Relaxed structures: LiZnC12

In LiZnC12, every Zn atom was replaced by Ag, Cd, In or Hg. Each began in the structure of LiZnC12, and the atoms and the lattice relaxed within its symmetry.

LiCdC12 (P6/mmm), unstable to distortion according to a learned potential, relaxed in PBE (doubtful):
{"group": "P6/mmm", "cell": {"a": 4.296, "c": 12.266}, "sites": [["C", "12n", 0, 0.3333, 0.3449], ["Cd", "1a", 0, 0, 0], ["Li", "1b", 0, 0, 0.5]]}

LiAgC12 (P6/mmm), held on the lattice of LiZnC12, relaxed in PBE (doubtful):
{"group": "P6/mmm", "cell": {"a": 4.296, "c": 11.789}, "sites": [["Ag", "1a", 0, 0, 0], ["C", "12n", 0, 0.3333, 0.3373], ["Li", "1b", 0, 0, 0.5]]}
